Relaxed structures: Zr2TiS6

In Zr2TiS6, one S atom in 24 (site 2 of 3) was replaced by N or P. All runs used one cell of 36 atoms, in which the atoms and the lattice relaxed.

Zr2TiS6 (P-3m1), relaxed in vdW-DF2 (VASP):
{"group": "P-3m1", "cell": {"a": 3.704, "c": 17.976}, "sites": [["S", "2d", "1/3", "2/3", 0.0746], ["S", "2d", "1/3", "2/3", 0.413], ["S", "2d", "1/3", "2/3", 0.7522], ["Ti", "1a", 0, 0, 0], ["Zr", "2c", 0, 0, 0.3304]]}

Zr2TiS6 (P-3m1), relaxed in r2SCAN+D3(BJ)-ATM (our DFT code):
{"group": "P-3m1", "cell": {"a": 3.6, "c": 17.461}, "sites": [["S", "2d", "1/3", "2/3", 0.0758], ["S", "2d", "1/3", "2/3", 0.4145], ["S", "2d", "1/3", "2/3", 0.7544], ["Ti", "1a", 0, 0, 0], ["Zr", "2c", 0, 0, 0.3301]]}

Zr2TiS6 (P-3m1), relaxed in HSE06+D3(BJ) (our DFT code):
{"group": "P-3m1", "cell": {"a": 3.541, "c": 16.764}, "sites": [["S", "2d", "1/3", "2/3", 0.0792], ["S", "2d", "1/3", "2/3", 0.4186], ["S", "2d", "1/3", "2/3", 0.7582], ["Ti", "1a", 0, 0, 0], ["Zr", "2c", 0, 0, 0.3302]]}

N substituting for S (site 2 of 3) in Zr2TiS6 (P-3m1), 1 in 24, spin-polarized, relaxed in r2SCAN+D3(BJ) (our DFT code):
{"group": "P3m1", "cell": {"a": 7.156, "c": 17.153}, "sites": [["N", "1a", 0, 0, 0.7178], ["S", "1a", 0, 0, 0.0772], ["S", "1a", 0, 0, 0.4172], ["S", "1b", "1/3", "2/3", 0.2445], ["S", "1b", "1/3", "2/3", 0.5894], ["S", "1b", "1/3", "2/3", 0.9225], ["S", "3d", 0.0007, 0.5003, 0.077], ["S", "3d", 0.0007, 0.5004, 0.4175], ["S", "3d", 0.3337, 0.1668, 0.922], ["S", "3d", 0.3338, 0.1669, 0.2447], ["S", "3d", 0.3399, 0.17, 0.5834], ["S", "3d", 0.5008, 0.0016, 0.7589], ["Ti", "1c", "2/3", "1/3", 0.0036], ["Ti", "3d", 0.1651, 0.3302, 0.998], ["Zr", "1c", "2/3", "1/3", 0.3319], ["Zr", "1c", "2/3", "1/3", 0.6709], ["Zr", "3d", 0.1558, 0.3116, 0.6755], ["Zr", "3d", 0.1667, 0.3334, 0.3313]]}

N substituting for S (site 2 of 3) in Zr2TiS6 (P-3m1), 1 in 24, spin-polarized, relaxed in rVV10 (our DFT code):
{"group": "P3m1", "cell": {"a": 7.228, "c": 17.167}, "sites": [["N", "1a", 0, 0, 0.7184], ["S", "1a", 0, 0, 0.0782], ["S", "1a", 0, 0, 0.4183], ["S", "1b", "1/3", "2/3", 0.2436], ["S", "1b", "1/3", "2/3", 0.5883], ["S", "1b", "1/3", "2/3", 0.9219], ["S", "3d", 0.0009, 0.5005, 0.4186], ["S", "3d", 0.0011, 0.5006, 0.078], ["S", "3d", 0.3338, 0.1669, 0.921], ["S", "3d", 0.3339, 0.1669, 0.2439], ["S", "3d", 0.34, 0.17, 0.5823], ["S", "3d", 0.5007, 0.0015, 0.7597], ["Ti", "1c", "2/3", "1/3", 0.0081], ["Ti", "3d", 0.1634, 0.3268, 0.9965], ["Zr", "1c", "2/3", "1/3", 0.3322], ["Zr", "1c", "2/3", "1/3", 0.6707], ["Zr", "3d", 0.1559, 0.3117, 0.6756], ["Zr", "3d", 0.1667, 0.3334, 0.3314]]}

N substituting for S (site 2 of 3) in Zr2TiS6 (P-3m1), 1 in 24, spin-polarized, relaxed in vdW-DF2 (VASP):
{"group": "P3m1", "cell": {"a": 7.38, "c": 17.846}, "sites": [["N", "1a", 0, 0, 0.7154], ["S", "1a", 0, 0, 0.0748], ["S", "1a", 0, 0, 0.415], ["S", "1b", "1/3", "2/3", 0.248], ["S", "1b", "1/3", "2/3", 0.5919], ["S", "1b", "1/3", "2/3", 0.9253], ["S", "3d", 0.0001, 0.5001, 0.0749], ["S", "3d", 0.0007, 0.5004, 0.4153], ["S", "3d", 0.3321, 0.166, 0.9236], ["S", "3d", 0.3338, 0.1669, 0.2483], ["S", "3d", 0.3406, 0.1703, 0.5856], ["S", "3d", 0.5006, 0.0011, 0.7554], ["Ti", "1c", "2/3", "1/3", 0.0129], ["Ti", "3d", 0.1616, 0.3231, 0.9945], ["Zr", "1c", "2/3", "1/3", 0.3325], ["Zr", "1c", "2/3", "1/3", 0.6707], ["Zr", "3d", 0.1548, 0.3096, 0.675], ["Zr", "3d", 0.1667, 0.3333, 0.3319]]}

N substituting for S (site 2 of 3) in Zr2TiS6 (P-3m1), 1 in 24, spin-polarized, relaxed in r2SCAN+D3(BJ)-ATM (our DFT code):
{"group": "P3m1", "cell": {"a": 7.164, "c": 17.248}, "sites": [["N", "1a", 0, 0, 0.7173], ["S", "1a", 0, 0, 0.0768], ["S", "1a", 0, 0, 0.4168], ["S", "1b", "1/3", "2/3", 0.245], ["S", "1b", "1/3", "2/3", 0.5898], ["S", "1b", "1/3", "2/3", 0.9229], ["S", "3d", 0.0003, 0.5001, 0.0766], ["S", "3d", 0.0007, 0.5004, 0.417], ["S", "3d", 0.3334, 0.1667, 0.9225], ["S", "3d", 0.3338, 0.1669, 0.2452], ["S", "3d", 0.3402, 0.1701, 0.5838], ["S", "3d", 0.5007, 0.0014, 0.7584], ["Ti", "1c", "2/3", "1/3", 0.0023], ["Ti", "3d", 0.1656, 0.3312, 0.9986], ["Zr", "1c", "2/3", "1/3", 0.3319], ["Zr", "1c", "2/3", "1/3", 0.671], ["Zr", "3d", 0.1557, 0.3115, 0.6754], ["Zr", "3d", 0.1667, 0.3334, 0.3313]]}

N substituting for S (site 2 of 3) in Zr2TiS6 (P-3m1), 1 in 24, spin-polarized, relaxed in HSE06+D3(BJ) (our DFT code):
{"group": "P3m1", "cell": {"a": 7.053, "c": 16.545}, "sites": [["N", "1a", 0, 0, 0.7207], ["S", "1a", 0, 0, 0.0797], ["S", "1a", 0, 0, 0.4209], ["S", "1b", "1/3", "2/3", 0.2411], ["S", "1b", "1/3", "2/3", 0.5867], ["S", "1b", "1/3", "2/3", 0.9192], ["S", "3d", 0.0009, 0.5005, 0.4212], ["S", "3d", 0.3326, 0.1663, 0.9186], ["S", "3d", 0.3338, 0.1669, 0.2413], ["S", "3d", 0.3395, 0.1697, 0.5803], ["S", "3d", 0.5001, 0.0002, 0.0795], ["S", "3d", 0.501, 0.002, 0.7626], ["Ti", "1c", "2/3", "1/3", 0.9992], ["Ti", "3d", 0.1664, 0.3328, 0.9991], ["Zr", "1c", "2/3", "1/3", 0.3322], ["Zr", "1c", "2/3", "1/3", 0.6707], ["Zr", "3d", 0.1561, 0.3121, 0.6758], ["Zr", "3d", 0.1667, 0.3334, 0.3315]]}

P substituting for S (site 2 of 3) in Zr2TiS6 (P-3m1), 1 in 24, spin-polarized, relaxed in r2SCAN+D3(BJ) (our DFT code):
{"group": "P3m1", "cell": {"a": 7.188, "c": 17.154}, "sites": [["P", "1a", 0, 0, 0.762], ["S", "1a", 0, 0, 0.0762], ["S", "1a", 0, 0, 0.4157], ["S", "1b", "1/3", "2/3", 0.2437], ["S", "1b", "1/3", "2/3", 0.5853], ["S", "1b", "1/3", "2/3", 0.9221], ["S", "3d", 0.0003, 0.5002, 0.4159], ["S", "3d", 0.3292, 0.1646, 0.9209], ["S", "3d", 0.3337, 0.1668, 0.2439], ["S", "3d", 0.3345, 0.1672, 0.5849], ["S", "3d", 0.5007, 0.0014, 0.7577], ["S", "3d", 0.5015, 0.003, 0.075], ["Ti", "1c", "2/3", "1/3", 0.9918], ["Ti", "3d", 0.1684, 0.3368, 0.0005], ["Zr", "1c", "2/3", "1/3", 0.3303], ["Zr", "1c", "2/3", "1/3", 0.6722], ["Zr", "3d", 0.1655, 0.331, 0.6713], ["Zr", "3d", 0.1667, 0.3333, 0.33]]}

P substituting for S (site 2 of 3) in Zr2TiS6 (P-3m1), 1 in 24, spin-polarized, relaxed in rVV10 (our DFT code):
{"group": "P3m1", "cell": {"a": 7.261, "c": 17.187}, "sites": [["P", "1a", 0, 0, 0.7622], ["S", "1a", 0, 0, 0.0773], ["S", "1a", 0, 0, 0.4167], ["S", "1b", "1/3", "2/3", 0.2431], ["S", "1b", "1/3", "2/3", 0.5838], ["S", "1b", "1/3", "2/3", 0.9216], ["S", "3d", 0.0002, 0.5001, 0.4169], ["S", "3d", 0.3287, 0.1643, 0.9206], ["S", "3d", 0.3336, 0.1668, 0.2433], ["S", "3d", 0.3347, 0.1673, 0.5835], ["S", "3d", 0.5006, 0.0013, 0.7578], ["S", "3d", 0.5015, 0.0031, 0.0764], ["Ti", "1c", "2/3", "1/3", 0.988], ["Ti", "3d", 0.1699, 0.3399, 0.0024], ["Zr", "1c", "2/3", "1/3", 0.3303], ["Zr", "1c", "2/3", "1/3", 0.6717], ["Zr", "3d", 0.1653, 0.3306, 0.6707], ["Zr", "3d", 0.1667, 0.3333, 0.3302]]}

P substituting for S (site 2 of 3) in Zr2TiS6 (P-3m1), 1 in 24, spin-polarized, relaxed in vdW-DF2 (VASP):
{"group": "P3m1", "cell": {"a": 7.418, "c": 17.892}, "sites": [["P", "1a", 0, 0, 0.7564], ["S", "1a", 0, 0, 0.0734], ["S", "1a", 0, 0, 0.4134], ["S", "1b", "1/3", "2/3", 0.2478], ["S", "1b", "1/3", "2/3", 0.5864], ["S", "1b", "1/3", "2/3", 0.9248], ["S", "3d", 0.3316, 0.1658, 0.9241], ["S", "3d", 0.3333, 0.1667, 0.2477], ["S", "3d", 0.3348, 0.1674, 0.5866], ["S", "3d", 0.5, 0, 0.4134], ["S", "3d", 0.5, 0.0001, 0.0742], ["S", "3d", 0.5004, 0.0009, 0.7531], ["Ti", "1c", "2/3", "1/3", 0.9842], ["Ti", "3d", 0.172, 0.344, 0.0044], ["Zr", "1c", "2/3", "1/3", 0.3306], ["Zr", "1c", "2/3", "1/3", 0.6713], ["Zr", "3d", 0.1654, 0.3309, 0.6697], ["Zr", "3d", 0.1666, 0.3333, 0.3307]]}

P substituting for S (site 2 of 3) in Zr2TiS6 (P-3m1), 1 in 24, spin-polarized, relaxed in r2SCAN+D3(BJ)-ATM (our DFT code):
{"group": "P3m1", "cell": {"a": 7.198, "c": 17.31}, "sites": [["P", "1a", 0, 0, 0.7608], ["S", "1a", 0, 0, 0.0752], ["S", "1a", 0, 0, 0.4151], ["S", "1b", "1/3", "2/3", 0.2448], ["S", "1b", "1/3", "2/3", 0.5859], ["S", "1b", "1/3", "2/3", 0.9226], ["S", "3d", 0.0002, 0.5001, 0.4152], ["S", "3d", 0.3295, 0.1648, 0.9216], ["S", "3d", 0.3336, 0.1668, 0.2449], ["S", "3d", 0.3345, 0.1673, 0.5858], ["S", "3d", 0.5006, 0.0012, 0.7568], ["S", "3d", 0.5014, 0.0028, 0.0743], ["Ti", "1c", "2/3", "1/3", 0.9906], ["Ti", "3d", 0.169, 0.3379, 0.0008], ["Zr", "1c", "2/3", "1/3", 0.3303], ["Zr", "1c", "2/3", "1/3", 0.6722], ["Zr", "3d", 0.1657, 0.3314, 0.6712], ["Zr", "3d", 0.1666, 0.3333, 0.3301]]}
